Trigonal Sr3RuS6 from first principles

Sr3RuS6 was built from Sr3RuO6 (R-3) by replacing O by S.

Structure relaxed by r2SCAN in the program VASP. Relaxed separately: PBEsol (VASP).

Computing times, on virtual CPUs of a shared Intel Xeon server
Method | k-points | One run
r2SCAN (VASP) | 4×4×4 | not given
r2SCAN (GPAW) | 4×4×4 | 12 min on 8 CPUs
PBEsol (VASP) | 4×4×4 | not given
MS-PBEl (VASP) | 4×4×4 | not given
HSE06 (VASP) | 2×2×2 | not given
One run is the wall time to compute the 20-atom cell from scratch, at fixed geometry with those k-points, plus any analysis of its bands, orbitals and charges, which differs between methods.

An atom moved by 1.5 Å as the cell relaxed, so its bonds may not be those that it was built with. A machine-learned potential finds that this structure, once disturbed, distorts and gains at least 34 meV per atom. The formation energy's elemental references include the S8 molecule. The density of states is a broadened average over interpolated bands, and can be 20% or more from the value at the Fermi level itself. A review of the runs doubts the density of states, as the average over energy may be far from the value at the Fermi level itself, and can even change the other way.

Property | r2SCAN | PBEsol
Formation energy (eV/atom) | −1.285 | −1.164
Volume per atom (Å³) | 22.56 | 21.20
Density of states within 0.4 eV of E_F (states/eV per atom) | 0.68 | 0.53

It has no band gap in r2SCAN, and the states at the Fermi level are mainly S p and Ru d. The machine-learned potential SevenNet-l3i5 has no result, as it relaxes the crystal to another structure.

The crystal is trigonal, R-3c (No. 167, hexagonal axes), with a = 11.617 Å, c = 11.583 Å. Its sites are S 36f (0.1787, 0.1440, 0.1244); Sr 18e (0, 0.6046, 1/4); Ru 6b (0, 0, 0).